Computed properties of InBN2 (R-3m)

InBN2 was built from InAlSb2 (R-3m; itself made from InSb by substitution) by replacing Sb by N, then replacing Al by B.

Our DFT code relaxed the cell in PBEsol, with our DFT code's soft PAW datasets, plane waves to 420 eV, Gaussian smearing of 0.1 eV. That geometry also served for the hybrid HSE06@PBE (GPAW) and r2SCAN (VASP). A copy was also relaxed with the machine-learned potential PET-MAD-S 1.6.

Computing times, on virtual CPUs of a shared Intel Xeon (Granite Rapids) server
Method | k-points | One run
PBEsol (our DFT code) | 12×12×12 | 29 s on 1 CPU
r2SCAN (VASP) | 12×12×12 | not given
HSE06@PBE (GPAW) | 6×6×6 | not given
PET-MAD-S 1.6 | n/a | under 1 s on 1 CPU
One run is the wall time to compute the 4-atom cell from scratch, at fixed geometry with those k-points, plus any analysis of its bands, orbitals and charges, which differs between methods.

A machine-learned potential finds that this structure, once disturbed, distorts and gains at least 1150 meV per atom. The HSE06@PBE k-mesh misses a band edge, which was reached by a step of 0.09 eV along the PBEsol bands. In PBEsol, the valence edge lies off the points of symmetry and was only roughly located, which at times puts the hole mass 10% or more off.

The crystal is trigonal (R-3m). Its primitive cell in POSCAR format:
InBN2
1.0
-2.8705 0 0
1.4353 -2.486 0
1.4353 0.8286 4.9512
B In N
1 1 2
Direct
0 0.5 0.5
0 0 0
0.5443 0.7722 0.3165
0.4557 0.2278 0.6835

In has 6 N at 2.28 Å; B has 6 N at 1.89 Å.

Property | Method and value
Band gap (eV) | PBEsol gives 0.45, HSE06@PBE gives 1.27, r2SCAN gives 0.77
Formation energy (eV/atom) | PBEsol gives 0.752, PET-MAD-S 1.6 gives 0.854
Volume per atom (Å³) | PBEsol gives 8.83, PET-MAD-S 1.6 gives 9.12
Harmonic-mean electron mass (m_e) | PBEsol gives 1.091, r2SCAN gives 0.718
Harmonic-mean hole mass (m_e) | PBEsol gives 0.47, r2SCAN gives 0.47
Highest TO phonon at Γ (cm⁻¹) | PBEsol gives 637, PET-MAD-S 1.6 gives 602

In PBEsol the gap is indirect; the valence edge is mainly N p; the conduction edge is mainly In s and N p.

At 0 K, PBEsol finds it unstable against strain. In PBEsol it is unstable against its elements.